Relaxed structures: Be3ZnO4

In Be3ZnO4, every Zn atom was replaced by Ca, Cu or Cd. Each began in the structure of Be3ZnO4, and the atoms and the lattice relaxed within its symmetry.

Be3CdO4 (Amm2), unstable to distortion according to a learned potential, relaxed in PBE:
{"group": "Amm2", "cell": {"a": 2.819, "b": 7.001, "c": 7.832}, "sites": [["Be", "2b", 0.5, 0, 0.8111], ["Be", "4d", 0, 0.1767, 0.4965], ["Cd", "2b", 0.5, 0, 0.1787], ["O", "2a", 0, 0, 0.3777], ["O", "2a", 0, 0, 0.6997], ["O", "4e", 0.5, 0.2003, 0.9699]]}

Be3CdO4 (Amm2), held on the lattice of Be3ZnO4, relaxed in PBE:
{"group": "Amm2", "cell": {"a": 2.797, "b": 6.785, "c": 7.26}, "sites": [["Be", "2b", 0.5, 0, 0.8151], ["Be", "4d", 0, 0.1738, 0.5056], ["Cd", "2b", 0.5, 0, 0.1767], ["O", "2a", 0, 0, 0.3764], ["O", "2a", 0, 0, 0.6974], ["O", "4e", 0.5, 0.2044, 0.9617]]}
